Relaxed structures: WMoS2Te2

One point defect at a time was put into WMoS2Te2: Mo vacancy; W-on-Mo antisite; W vacancy. The perfect cell has 24 atoms. Its lattice was held, and the atoms relaxed.

A neutral Mo vacancy in WMoS2Te2 (P3m1), 24-atom cell, spin-polarized, relaxed in PBE+D3(BJ) (VASP):
{"group": "P3m1", "cell": {"a": 6.637, "c": 12.799}, "sites": [["Mo", "3d", 0.1709, 0.3418, 0.728], ["S", "1a", 0, 0, 0.6187], ["S", "1c", "2/3", "1/3", 0.1251], ["S", "3d", 0.166, 0.332, 0.1252], ["S", "3d", 0.5081, 0.0162, 0.6287], ["Te", "1a", 0, 0, 0.8768], ["Te", "1c", "2/3", "1/3", 0.3914], ["Te", "3d", 0.0003, 0.5001, 0.8879], ["Te", "3d", 0.1672, 0.3345, 0.3922], ["W", "1a", 0, 0, 0.2418], ["W", "3d", 0.0004, 0.5002, 0.2407]]}

A neutral W-on-Mo antisite in WMoS2Te2 (P3m1), 24-atom cell, relaxed in PBE+D3(BJ) (VASP):
{"group": "P3m1", "cell": {"a": 6.637, "c": 12.799}, "sites": [["Mo", "3d", 0.0012, 0.5006, 0.7381], ["S", "1a", 0, 0, 0.1229], ["S", "1b", "1/3", "2/3", 0.6226], ["S", "3d", 0.0001, 0.5, 0.1229], ["S", "3d", 0.333, 0.1665, 0.6225], ["Te", "1a", 0, 0, 0.3897], ["Te", "1b", "1/3", "2/3", 0.8885], ["Te", "3d", 0.334, 0.167, 0.8879], ["Te", "3d", 0.5, 0, 0.3898], ["W", "1a", 0, 0, 0.7368], ["W", "1b", "1/3", "2/3", 0.239], ["W", "3d", 0.3334, 0.1667, 0.2389]]}
